Relaxed structures: PtPd5GeSi2

Films of PtPd5GeSi2 with (010) faces were cut to different thicknesses. Each has the bulk's composition, and bare surfaces. Indices refer to the conventional cell of the ordered crystal (Amm2). On the hexagonal axes of the simpler crystal in which Pd and Pt aren't told apart, (010) is of the type {10-10}. The in-plane lattice was held at the bulk's, and all atoms relaxed.

The (010) surface of PtPd5GeSi2 (Amm2), 5.6 Å film, relaxed in r2SCAN:
9
Lattice="6.6115 0 0 0 3.609 0 0 0 17.5274" pbc="T T F"
Pd 5.08 1.804 6.701
Si 6.546 0 7.025
Pd 2.26 0 7.238
Pt 4.829 0 8.764
Pd 0.607 1.804 8.764
Ge 3.155 1.804 8.764
Pd 2.26 0 10.29
Si 6.546 0 10.503
Pd 5.08 1.804 10.826

The (010) surface of PtPd5GeSi2 (Amm2), 5.6 Å film, relaxed in PBEsol:
9
Lattice="6.5334 0 0 0 3.5396 0 0 0 17.5274" pbc="T T F"
Pd 4.953 1.77 6.689
Si 6.48 0 6.992
Pd 2.273 0 7.197
Pt 4.81 0 8.764
Pd 0.606 1.77 8.764
Ge 3.108 1.77 8.764
Pd 2.273 0 10.33
Si 6.48 0 10.535
Pd 4.953 1.77 10.838

The (010) surface of PtPd5GeSi2 (Amm2), 11.2 Å film, relaxed in r2SCAN:
18
Lattice="6.6115 0 0 0 3.609 0 0 0 23.107" pbc="T T F"
Pd 5.103 1.804 6.771
Si 0.015 0 7.086
Pd 2.372 0 7.214
Ge 3.294 1.804 8.647
Pd 0.673 1.804 8.702
Pt 5.049 0 8.947
Pd 2.322 0 10.224
Si 6.581 0 10.695
Pd 4.343 1.804 11.116
Pd 1.037 1.804 11.991
Si 3.275 0 12.412
Pd 5.628 0 12.883
Pt 1.744 0 14.16
Pd 3.979 1.804 14.405
Ge 6.6 1.804 14.46
Pd 5.677 0 15.893
Si 3.32 0 16.021
Pd 1.797 1.804 16.336

The (010) surface of PtPd5GeSi2 (Amm2), 11.2 Å film, relaxed in PBEsol:
18
Lattice="6.5334 0 0 0 3.5396 0 0 0 23.107" pbc="T T F"
Pd 4.987 1.77 6.743
Si 0.02 0 7.023
Pd 2.377 0 7.149
Pd 0.664 1.77 8.65
Ge 3.234 1.77 8.634
Pt 4.998 0 8.924
Pd 2.285 0 10.209
Si 6.487 0 10.704
Pd 4.347 1.77 11.078
Pd 1.08 1.77 12.029
Si 3.221 0 12.403
Pd 5.552 0 12.898
Pt 1.731 0 14.183
Pd 3.931 1.77 14.457
Ge 6.501 1.77 14.473
Pd 5.644 0 15.958
Si 3.287 0 16.084
Pd 1.721 1.77 16.364

The (010) surface of PtPd5GeSi2 (Amm2), 16.7 Å film, relaxed in r2SCAN:
27
Lattice="6.6115 0 0 0 3.609 0 0 0 28.6865" pbc="T T F"
Pd 5.151 1.804 6.797
Si 0.054 0 7.116
Pd 2.407 0 7.248
Ge 3.332 1.804 8.684
Pd 0.713 1.804 8.754
Pt 5.077 0 8.967
Pd 2.36 0 10.259
Si 0.019 0 10.692
Pd 4.332 1.804 11.162
Pd 1.132 1.804 12.039
Si 3.265 0 12.502
Pd 5.664 0 12.848
Pt 1.773 0 14.343
Pd 3.96 1.804 14.343
Ge 6.594 1.804 14.343
Pd 5.664 0 15.839
Si 3.265 0 16.184
Pd 1.132 1.804 16.648
Pd 4.332 1.804 17.525
Si 0.019 0 17.995
Pd 2.36 0 18.428
Pt 5.077 0 19.719
Pd 0.713 1.804 19.932
Ge 3.332 1.804 20.003
Pd 2.407 0 21.439
Si 0.054 0 21.57
Pd 5.151 1.804 21.889

The (010) surface of PtPd5GeSi2 (Amm2), 16.7 Å film, relaxed in PBEsol:
27
Lattice="6.5334 0 0 0 3.5396 0 0 0 28.6865" pbc="T T F"
Pd 5.028 1.77 6.741
Si 0.055 0 7.028
Pd 2.409 0 7.157
Ge 3.265 1.77 8.646
Pd 0.699 1.77 8.673
Pt 5.022 0 8.917
Pd 2.315 0 10.222
Si 6.529 0 10.678
Pd 4.339 1.77 11.087
Pd 1.179 1.77 12.069
Si 3.214 0 12.469
Pd 5.591 0 12.835
Pt 1.755 0 14.343
Pd 3.916 1.77 14.343
Ge 6.502 1.77 14.343
Pd 5.591 0 15.852
Si 3.214 0 16.218
Pd 1.179 1.77 16.618
Pd 4.339 1.77 17.6
Si 6.529 0 18.009
Pd 2.315 0 18.464
Pt 5.022 0 19.77
Pd 0.699 1.77 20.014
Ge 3.265 1.77 20.041
Pd 2.409 0 21.529
Si 0.055 0 21.659
Pd 5.028 1.77 21.945

The (010) surface of PtPd5GeSi2 (Amm2), 22.3 Å film, relaxed in r2SCAN:
36
Lattice="6.6115 0 0 0 3.609 0 0 0 34.2661" pbc="T T F"
Pd 5.171 1.804 6.827
Si 0.076 0 7.148
Pd 2.434 0 7.275
Ge 3.355 1.804 8.714
Pd 0.736 1.804 8.772
Pt 5.101 0 8.999
Pd 2.379 0 10.288
Si 0.038 0 10.727
Pd 4.355 1.804 11.19
Pd 1.148 1.804 12.066
Si 3.287 0 12.531
Pd 5.684 0 12.88
Pt 1.789 0 14.364
Ge 0.002 1.804 14.379
Pd 3.979 1.804 14.37
Pd 5.671 0 15.869
Si 3.284 0 16.192
Pd 1.1 1.804 16.689
Pd 4.405 1.804 17.577
Si 6.59 0 18.074
Pd 2.365 0 18.397
Pt 5.095 0 19.902
Pd 0.673 1.804 19.896
Ge 3.307 1.804 19.887
Pd 2.378 0 21.386
Si 6.593 0 21.735
Pd 4.453 1.804 22.2
Pd 1.049 1.804 23.076
Si 3.344 0 23.539
Pd 5.685 0 23.978
Pt 1.795 0 25.267
Pd 4.042 1.804 25.494
Ge 0.049 1.804 25.552
Pd 5.739 0 26.991
Si 3.382 0 27.118
Pd 1.865 1.804 27.439

The (010) surface of PtPd5GeSi2 (Amm2), 22.3 Å film, relaxed in PBEsol:
36
Lattice="6.5334 0 0 0 3.5396 0 0 0 34.2661" pbc="T T F"
Pd 5.042 1.77 6.741
Si 0.071 0 7.028
Pd 2.427 0 7.156
Ge 3.281 1.77 8.646
Pd 0.715 1.77 8.669
Pt 5.038 0 8.917
Pd 2.331 0 10.223
Si 0.008 0 10.683
Pd 4.364 1.77 11.083
Pd 1.185 1.77 12.063
Si 3.234 0 12.464
Pd 5.605 0 12.844
Pt 1.769 0 14.324
Pd 3.933 1.77 14.359
Ge 6.515 1.77 14.354
Pd 5.602 0 15.868
Si 3.233 0 16.196
Pd 1.181 1.77 16.605
Pd 4.448 1.77 17.661
Si 6.5 0 18.071
Pd 2.335 0 18.398
Pt 5.036 0 19.942
Pd 0.666 1.77 19.907
Ge 3.249 1.77 19.912
Pd 2.338 0 21.422
Si 6.501 0 21.802
Pd 4.452 1.77 22.203
Pd 1.097 1.77 23.183
Si 3.275 0 23.583
Pd 5.598 0 24.043
Pt 1.771 0 25.349
Ge 0.014 1.77 25.62
Pd 3.982 1.77 25.597
Pd 5.693 0 27.11
Si 3.338 0 27.238
Pd 1.775 1.77 27.525
